Relaxed structures: NaAg2SbS4

One point defect at a time was put into NaAg2SbS4: Na vacancy; Na-on-Sb antisite. The perfect cell has 32 atoms. Its lattice was held, and the atoms relaxed.

NaAg2SbS4 (I-42m), relaxed in PBE (VASP):
{"group": "I-42m", "cell": {"a": 6.231, "c": 10.716}, "sites": [["Ag", "4d", 0, 0.5, 0.25], ["Na", "2b", 0, 0, 0.5], ["S", "8i", 0.2209, 0.2209, 0.8703], ["Sb", "2a", 0, 0, 0]]}

A neutral Na vacancy in NaAg2SbS4 (I-42m), 32-atom cell, relaxed in PBE (VASP):
{"group": "I-4m2", "cell": {"a": 8.812, "c": 21.433}, "sites": [["Ag", "16j", 0.2429, 0.2487, 0.3781], ["Na", "2a", 0, 0, 0], ["Na", "2c", 0, 0.5, 0.25], ["Na", "2d", 0, 0.5, 0.75], ["S", "8i", 0, 0.2199, 0.6859], ["S", "8i", 0, 0.2209, 0.1828], ["S", "8i", 0, 0.2712, 0.44], ["S", "8i", 0, 0.2804, 0.9341], ["Sb", "4e", 0, 0, 0.2486], ["Sb", "4f", 0, 0.5, 0.0006]]}

A neutral Na-on-Sb antisite in NaAg2SbS4 (I-42m), 32-atom cell, spin-polarized, relaxed in PBE (VASP):
{"group": "I-4m2", "cell": {"a": 8.812, "c": 21.433}, "sites": [["Ag", "16j", 0.2406, 0.2517, 0.6242], ["Na", "2a", 0, 0, 0], ["Na", "4e", 0, 0, 0.2289], ["Na", "4f", 0, 0.5, 0.5079], ["S", "8i", 0, 0.2211, 0.4343], ["S", "8i", 0, 0.2372, 0.9222], ["S", "8i", 0, 0.2671, 0.6921], ["S", "8i", 0, 0.2881, 0.1796], ["Sb", "2b", 0, 0, 0.5], ["Sb", "2c", 0, 0.5, 0.25], ["Sb", "2d", 0, 0.5, 0.75]]}
